Crystal record: W2MoC3Si3 (I4mm)

W2MoC3Si3 was modelled from W2MoGe3Si3 (I4mm; itself made from WSi2 by substitution) by replacing Ge by C.

VASP relaxed the cell in r2SCAN, with PBE PAW potentials (C, Si, Mo_sv, W_sv), a 520 eV cutoff, Gaussian smearing of 0.1 eV. A copy was also relaxed with PBEsol (Quantum ESPRESSO) and the machine-learned potential PET-MAD-S 1.6.

Computing times, on virtual CPUs of a shared Intel Xeon server
Method | k-points | One run
r2SCAN (VASP) | 10×10×10 | not given
PBEsol (Quantum ESPRESSO) | 10×10×10 | 3.2 min on 8 CPUs
MS2 (VASP) | 10×10×10 | not given
PET-MAD-S 1.6 | n/a | under 1 s on 1 CPU
One run is the wall time to compute the 9-atom cell from scratch, at fixed geometry with those k-points, plus any analysis of its bands, orbitals and charges, which differs between methods.

An atom moved by 1.1 Å as the cell relaxed, so its bonds may not be those that it was built with. A machine-learned potential finds that this structure, once disturbed, distorts and gains at least 105 meV per atom. The formation energy's elemental references include diamond-cubic C. The density of states is a broadened average over interpolated bands, and can be 20% or more from the value at the Fermi level itself.

Property | Method and value
Formation energy (eV/atom) | r2SCAN gives 0.384, PBEsol gives 0.288, PET-MAD-S 1.6 gives 0.351
Volume per atom (Å³) | r2SCAN gives 11.48, PBEsol gives 11.30, PET-MAD-S 1.6 gives 11.44
Density of states at E_F (states/eV per atom) | r2SCAN gives 0.37, PBEsol gives 0.38

It has no band gap in r2SCAN, and the states at the Fermi level are mainly W d and Mo d.

At 0 K, PET-MAD-S 1.6 finds it unstable, with imaginary vibration at the zone centre (down to 208i cm⁻¹). In r2SCAN it is unstable against its elements.

Tetragonal, I4mm (No. 107), with a = 3.087 Å, c = 21.692 Å
Si 2a (0, 0, 0.2186), 2a (0, 0, 0.7771), 2a (0, 0, 0.9054)
C 2a (0, 0, 0.1254), 2a (0, 0, 0.4380), 2a (0, 0, 0.5032)
Mo 2a (0, 0, 0.6571)
W 2a (0, 0, 0.0341), 2a (0, 0, 0.3412)